Relaxed structures: NaFePb2O6

In NaFePb2O6, every Fe atom was replaced by Al or Ru. Each began in the structure of NaFePb2O6, and the atoms and the lattice relaxed within its symmetry.

NaRuPb2O6 (R3), spin-polarized, relaxed in PBEsol (doubtful: two programs disagree under PBEsol):
{"group": "R3", "cell": {"a": 5.676, "c": 14.506}, "sites": [["Na", "3a", 0, 0, 0.9931], ["O", "9b", 0.025, 0.4125, 0.2148], ["O", "9b", 0.0777, 0.6883, 0.0622], ["Pb", "3a", 0, 0, 0.2613], ["Pb", "3a", 0, 0, 0.7737], ["Ru", "3a", 0, 0, 0.4784]]}

NaRuPb2O6 (R3), spin-polarized, relaxed in HSE06 (doubtful):
{"group": "R3", "cell": {"a": 5.54, "c": 15.844}, "sites": [["Na", "3a", 0, 0, 0.997], ["O", "9b", 0.0108, 0.7236, 0.3974], ["O", "9b", 0.0143, 0.4147, 0.2069], ["Pb", "3a", 0, 0, 0.267], ["Pb", "3a", 0, 0, 0.786], ["Ru", "3a", 0, 0, 0.4745]]}

NaAlPb2O6 (R3), held on the lattice of NaFePb2O6, relaxed in r2SCAN:
{"group": "R3", "cell": {"a": 5.454, "c": 15.118}, "sites": [["Al", "3a", 0, 0, 0.4767], ["Na", "3a", 0, 0, 0.9975], ["O", "9b", 0.0153, 0.3674, 0.2095], ["O", "9b", 0.0176, 0.7382, 0.3921], ["Pb", "3a", 0, 0, 0.2751], ["Pb", "3a", 0, 0, 0.7833]]}

NaAlPb2O6 (R3), held on the lattice of NaFePb2O6, relaxed in PBEsol:
{"group": "R3", "cell": {"a": 5.466, "c": 14.52}, "sites": [["Al", "3a", 0, 0, 0.4786], ["Na", "3a", 0, 0, 0.9973], ["O", "9b", 0.0118, 0.7353, 0.3915], ["O", "9b", 0.0133, 0.3708, 0.2115], ["Pb", "3a", 0, 0, 0.2723], ["Pb", "3a", 0, 0, 0.7801]]}

NaAlPb2O6 (R3), held on the lattice of NaFePb2O6, relaxed in HSE06:
{"group": "R3", "cell": {"a": 5.435, "c": 15.548}, "sites": [["Al", "3a", 0, 0, 0.4738], ["Na", "3a", 0, 0, 0.0048], ["O", "9b", 0.01, 0.3179, 0.5401], ["O", "9b", 0.0311, 0.7462, 0.3916], ["Pb", "3a", 0, 0, 0.2766], ["Pb", "3a", 0, 0, 0.787]]}
